Relaxed structures: SrCd6Zn4

In SrCd6Zn4, a fraction x of the Zn atoms was replaced by Ag. Every composition used one cell of 11 atoms with 4 of these sites, and the atoms and the lattice relaxed.

SrCd6Zn4 (P-6m2), relaxed in optB86b-vdW (VASP):
{"group": "P-6m2", "cell": {"a": 7.722, "c": 4.469}, "sites": [["Cd", "3j", 0.5352, 0.0703, 0], ["Cd", "3k", 0.1999, 0.3998, 0.5], ["Sr", "1a", 0, 0, 0], ["Zn", "1c", "1/3", "2/3", 0], ["Zn", "3k", 0.4141, 0.207, 0.5]]}

SrCd6Zn4 (P-6m2), relaxed in MS-B86bl (VASP):
{"group": "P-6m2", "cell": {"a": 7.726, "c": 4.474}, "sites": [["Cd", "3j", 0.5352, 0.0703, 0], ["Cd", "3k", 0.2013, 0.4026, 0.5], ["Sr", "1a", 0, 0, 0], ["Zn", "1c", "1/3", "2/3", 0], ["Zn", "3k", 0.4166, 0.2083, 0.5]]}

SrCd6Zn4 (P-6m2), relaxed in vdW-DF-C09 (SIESTA):
{"group": "P-6m2", "cell": {"a": 7.529, "c": 4.368}, "sites": [["Cd", "3j", 0.5346, 0.0692, 0], ["Cd", "3k", 0.2005, 0.4009, 0.5], ["Sr", "1a", 0, 0, 0], ["Zn", "1c", "1/3", "2/3", 0], ["Zn", "3k", 0.4184, 0.2092, 0.5]]}

SrCd6Zn3Ag (P-6m2), relaxed in PBEsol (our DFT code):
{"group": "P-6m2", "cell": {"a": 7.715, "c": 4.422}, "sites": [["Ag", "1a", 0, 0, 0], ["Cd", "3j", 0.204, 0.4081, 0], ["Cd", "3k", 0.2678, 0.1339, 0.5], ["Sr", "1e", "2/3", "1/3", 0], ["Zn", "3k", 0.081, 0.5405, 0.5]]}

SrCd6Zn2Ag2 (Amm2), relaxed in PBEsol (our DFT code):
{"group": "Amm2", "cell": {"a": 4.49, "b": 7.698, "c": 13.394}, "sites": [["Ag", "2a", 0, 0, 0.3367], ["Ag", "2b", 0.5, 0, 0.7868], ["Cd", "2a", 0, 0, 0.5397], ["Cd", "2b", 0.5, 0, 0.2013], ["Cd", "4d", 0, 0.201, 0.7289], ["Cd", "4e", 0.5, 0.1996, 0.402], ["Sr", "2a", 0, 0, 0], ["Zn", "4e", 0.5, 0.1891, 0.6035]]}

SrCd6Zn2Ag2 (Amm2), relaxed in optB86b-vdW (VASP):
{"group": "Amm2", "cell": {"a": 4.481, "b": 7.873, "c": 13.551}, "sites": [["Ag", "2a", 0, 0, 0.3362], ["Ag", "2b", 0.5, 0, 0.789], ["Cd", "2a", 0, 0, 0.5399], ["Cd", "2b", 0.5, 0, 0.1992], ["Cd", "4d", 0, 0.2014, 0.7301], ["Cd", "4e", 0.5, 0.2009, 0.4018], ["Sr", "2a", 0, 0, 0.9992], ["Zn", "4e", 0.5, 0.1919, 0.603]]}

SrCd6Zn2Ag2 (Amm2), relaxed in MS-B86bl (VASP):
{"group": "Amm2", "cell": {"a": 4.554, "b": 7.814, "c": 13.529}, "sites": [["Ag", "2a", 0, 0, 0.6647], ["Ag", "2b", 0.5, 0, 0.2124], ["Cd", "2a", 0, 0, 0.4612], ["Cd", "2b", 0.5, 0, 0.7991], ["Cd", "4d", 0, 0.2, 0.2706], ["Cd", "4e", 0.5, 0.1978, 0.5985], ["Sr", "2a", 0, 0, 0.0005], ["Zn", "4e", 0.5, 0.186, 0.3953]]}

SrCd6Zn2Ag2 (Amm2), relaxed in HSE06 (our DFT code):
{"group": "Amm2", "cell": {"a": 4.59, "b": 7.788, "c": 13.774}, "sites": [["Ag", "2a", 0, 0, 0.3383], ["Ag", "2b", 0.5, 0, 0.7862], ["Cd", "2a", 0, 0, 0.5395], ["Cd", "2b", 0.5, 0, 0.2043], ["Cd", "4d", 0, 0.2024, 0.7281], ["Cd", "4e", 0.5, 0.1994, 0.402], ["Sr", "2a", 0, 0, 0.0008], ["Zn", "4e", 0.5, 0.1911, 0.6021]]}

SrCd6Zn2Ag2 (Amm2), relaxed in vdW-DF-C09 (SIESTA):
{"group": "Amm2", "cell": {"a": 4.445, "b": 7.522, "c": 13.422}, "sites": [["Ag", "2a", 0, 0, 0.3406], ["Ag", "2b", 0.5, 0, 0.7827], ["Cd", "2a", 0, 0, 0.5408], ["Cd", "2b", 0.5, 0, 0.2039], ["Cd", "4d", 0, 0.205, 0.7278], ["Cd", "4e", 0.5, 0.2033, 0.403], ["Sr", "2a", 0, 0, 0.0012], ["Zn", "4e", 0.5, 0.1906, 0.6014]]}

SrCd6ZnAg3 (Amm2), relaxed in PBEsol (our DFT code):
{"group": "Amm2", "cell": {"a": 4.517, "b": 7.841, "c": 13.245}, "sites": [["Ag", "2a", 0, 0, 0.6702], ["Ag", "4e", 0.5, 0.1864, 0.3946], ["Cd", "2a", 0, 0, 0.4648], ["Cd", "2b", 0.5, 0, 0.8018], ["Cd", "4d", 0, 0.1895, 0.2628], ["Cd", "4e", 0.5, 0.2005, 0.604], ["Sr", "2a", 0, 0, 0.0009], ["Zn", "2b", 0.5, 0, 0.2063]]}

SrCd6Ag4 (P-6m2), relaxed in PBEsol (our DFT code):
{"group": "P-6m2", "cell": {"a": 7.771, "c": 4.549}, "sites": [["Ag", "1c", "1/3", "2/3", 0], ["Ag", "3k", 0.4145, 0.2072, 0.5], ["Cd", "3j", 0.5362, 0.0723, 0], ["Cd", "3k", 0.2021, 0.4042, 0.5], ["Sr", "1a", 0, 0, 0]]}

SrCd6Ag4 (P-6m2), relaxed in MS-B86bl (VASP):
{"group": "P-6m2", "cell": {"a": 7.865, "c": 4.622}, "sites": [["Ag", "1c", "1/3", "2/3", 0], ["Ag", "3k", 0.4153, 0.2076, 0.5], ["Cd", "3j", 0.5363, 0.0726, 0], ["Cd", "3k", 0.2027, 0.4054, 0.5], ["Sr", "1a", 0, 0, 0]]}

SrCd6Ag4 (P-6m2), relaxed in HSE06 (our DFT code):
{"group": "P-6m2", "cell": {"a": 7.923, "c": 4.652}, "sites": [["Ag", "1c", "1/3", "2/3", 0], ["Ag", "3k", 0.4132, 0.2066, 0.5], ["Cd", "3j", 0.5361, 0.0721, 0], ["Cd", "3k", 0.2027, 0.4053, 0.5], ["Sr", "1a", 0, 0, 0]]}

SrCd6Ag4 (P-6m2), relaxed in vdW-DF-C09 (SIESTA):
{"group": "P-6m2", "cell": {"a": 7.733, "c": 4.491}, "sites": [["Ag", "1c", "1/3", "2/3", 0], ["Ag", "3k", 0.4136, 0.2068, 0.5], ["Cd", "3j", 0.5353, 0.0706, 0], ["Cd", "3k", 0.202, 0.4039, 0.5], ["Sr", "1a", 0, 0, 0]]}
